Relaxed structures: Sc2Ta2Al3

Biaxial strain was applied to Sc2Ta2Al3 in the (0001) plane. Positive strain is tensile. Indices refer to the conventional cell of the ordered crystal (P6/mmm). The atoms and the rest of the lattice relaxed, so that the only stress is the imposed one.

Sc2Ta2Al3 (P6/mmm), -1% biaxial strain in the (0001) plane, relaxed in PBEsol (GPAW):
{"group": "P6/mmm", "cell": {"a": 5.178, "c": 5.288}, "sites": [["Al", "3f", 0, 0.5, 0], ["Sc", "2d", "1/3", "2/3", 0.5], ["Ta", "2e", 0, 0, 0.2612]]}

Sc2Ta2Al3 (P6/mmm), -0.5% biaxial strain in the (0001) plane, relaxed in PBEsol (GPAW):
{"group": "P6/mmm", "cell": {"a": 5.204, "c": 5.276}, "sites": [["Al", "3f", 0, 0.5, 0], ["Sc", "2d", "1/3", "2/3", 0.5], ["Ta", "2e", 0, 0, 0.2611]]}

Sc2Ta2Al3 (P6/mmm), +0.5% biaxial strain in the (0001) plane, relaxed in PBEsol (GPAW):
{"group": "P6/mmm", "cell": {"a": 5.256, "c": 5.254}, "sites": [["Al", "3f", 0, 0.5, 0], ["Sc", "2d", "1/3", "2/3", 0.5], ["Ta", "2e", 0, 0, 0.2608]]}

Sc2Ta2Al3 (P6/mmm), +1% biaxial strain in the (0001) plane, relaxed in PBEsol (GPAW):
{"group": "P6/mmm", "cell": {"a": 5.282, "c": 5.243}, "sites": [["Al", "3f", 0, 0.5, 0], ["Sc", "2d", "1/3", "2/3", 0.5], ["Ta", "2e", 0, 0, 0.2607]]}

Sc2Ta2Al3 (P6/mmm), +1% biaxial strain in the (0001) plane, other dimensions held, relaxed in PBEsol (GPAW):
{"group": "P6/mmm", "cell": {"a": 5.282, "c": 5.265}, "sites": [["Al", "3f", 0, 0.5, 0], ["Sc", "2d", "1/3", "2/3", 0.5], ["Ta", "2e", 0, 0, 0.2608]]}
